Relaxed structures: Pb3S2Se

A uniaxial stress strained Pb3S2Se along [001]. Positive strain is tensile. The atoms and the rest of the lattice relaxed, so that the only stress is the imposed one.

Pb3S2Se (I4/mmm), +0.5% uniaxial strain along [001], relaxed in r2SCAN:
{"group": "I4/mmm", "cell": {"a": 4.274, "c": 18.214}, "sites": [["Pb", "2a", 0, 0, 0], ["Pb", "4e", 0, 0, 0.33], ["S", "4e", 0, 0, 0.1671], ["Se", "2b", 0, 0, 0.5]]}

Pb3S2Se (I4/mmm), +0.5% uniaxial strain along [001], relaxed in PBEsol:
{"group": "I4/mmm", "cell": {"a": 4.222, "c": 17.994}, "sites": [["Pb", "2b", 0, 0, 0.5], ["Pb", "4e", 0, 0, 0.1699], ["S", "4e", 0, 0, 0.3332], ["Se", "2a", 0, 0, 0]]}

Pb3S2Se (I4/mmm), +1% uniaxial strain along [001], relaxed in r2SCAN:
{"group": "I4/mmm", "cell": {"a": 4.272, "c": 18.305}, "sites": [["Pb", "2b", 0, 0, 0.5], ["Pb", "4e", 0, 0, 0.17], ["S", "4e", 0, 0, 0.3328], ["Se", "2a", 0, 0, 0]]}

Pb3S2Se (I4/mmm), +1% uniaxial strain along [001], relaxed in PBEsol:
{"group": "I4/mmm", "cell": {"a": 4.22, "c": 18.083}, "sites": [["Pb", "2b", 0, 0, 0.5], ["Pb", "4e", 0, 0, 0.1699], ["S", "4e", 0, 0, 0.3331], ["Se", "2a", 0, 0, 0]]}

Pb3S2Se (I4/mmm), +1.5% uniaxial strain along [001], relaxed in r2SCAN:
{"group": "I4/mmm", "cell": {"a": 4.27, "c": 18.395}, "sites": [["Pb", "2b", 0, 0, 0.5], ["Pb", "4e", 0, 0, 0.1701], ["S", "4e", 0, 0, 0.3327], ["Se", "2a", 0, 0, 0]]}

Pb3S2Se (I4/mmm), +1.5% uniaxial strain along [001], relaxed in PBEsol:
{"group": "I4/mmm", "cell": {"a": 4.219, "c": 18.173}, "sites": [["Pb", "2b", 0, 0, 0.5], ["Pb", "4e", 0, 0, 0.17], ["S", "4e", 0, 0, 0.333], ["Se", "2a", 0, 0, 0]]}

Pb3S2Se (I4/mmm), +1.5% uniaxial strain along [001], other dimensions held, relaxed in r2SCAN:
{"group": "I4/mmm", "cell": {"a": 4.276, "c": 18.395}, "sites": [["Pb", "2a", 0, 0, 0], ["Pb", "4e", 0, 0, 0.3299], ["S", "4e", 0, 0, 0.1674], ["Se", "2b", 0, 0, 0.5]]}

Pb3S2Se (I4/mmm), +1.5% uniaxial strain along [001], other dimensions held, relaxed in PBEsol:
{"group": "I4/mmm", "cell": {"a": 4.224, "c": 18.173}, "sites": [["Pb", "2b", 0, 0, 0.5], ["Pb", "4e", 0, 0, 0.17], ["S", "4e", 0, 0, 0.333], ["Se", "2a", 0, 0, 0]]}
